Hexagonal NaLiSe2 from first principles

This crystal was derived from NaLiS2 (P3m1; itself made from NaS by substitution) by replacing S by Te, then replacing Te by Se, then rearranging the Li and Na atoms into a pattern of space group P-6m2.

Method
Structure relaxed by PBEsol in our DFT code. Also run on that structure: the hybrid HSE06@PBE (GPAW) and MS2 (GPAW). Relaxed separately: the machine-learned potential PET-OMat-S.

Computing times, on virtual CPUs of a shared Intel Xeon (Granite Rapids) server
Method | k-points | One run
PBEsol (our DFT code) | 7×7×1 | not given
MS2 (GPAW) | 7×7×1 | 3.2 min on 2 CPUs
HSE06@PBE (GPAW) | 4×4×1 | 2.4 min on 2 CPUs
PET-OMat-S | n/a | 1.1 s on 1 CPU
One run is the wall time to compute the 16-atom cell from scratch, at fixed geometry with those k-points, plus any analysis of its bands, orbitals and charges, which differs between methods.

A machine-learned potential finds that this structure, once disturbed, distorts and gains at least 9 meV per atom.

Properties
Property | Method and value
Band gap (eV) | PBEsol gives 0.27, HSE06@PBE gives 1.17, MS2 gives 0.88
Formation energy (eV/atom) | PBEsol gives −0.815, PET-OMat-S gives −0.840
Volume per atom (Å³) | PBEsol gives 21.93, PET-OMat-S gives 23.03

The PBEsol gap is so narrow that the bands may be crossed or inverted.

Stability
At 0 K, PBEsol finds it unstable, with imaginary vibration at the zone centre (down to 42i cm⁻¹). In PBEsol another ordering, of space group P63/mmc, lies 7 meV/atom lower.

Structure
The crystal is hexagonal (P-6m2). Its primitive cell in extended XYZ format, in Å:
16
Lattice="4.419 0 0 -2.2095 3.827 0 0 0 20.7502" pbc="T T T"
Li 0 0 5.141
Li 2.21 1.276 7.661
Li 2.21 1.276 18.325
Li 0 0 0.095
Na 0 0 15.698
Na 0 0 10.288
Na 0 2.551 2.618
Na 0 2.551 12.993
Se 0 2.551 6.369
Se 0 2.551 17.183
Se 2.21 1.276 1.371
Se 2.21 1.276 11.764
Se 2.21 1.276 3.864
Se 2.21 1.276 14.222
Se 0 2.551 8.803
Se 0 2.551 19.617

Na has 6 Se at 2.83 to 2.95 Å; Li has 6 Se at 2.80 to 2.86 Å.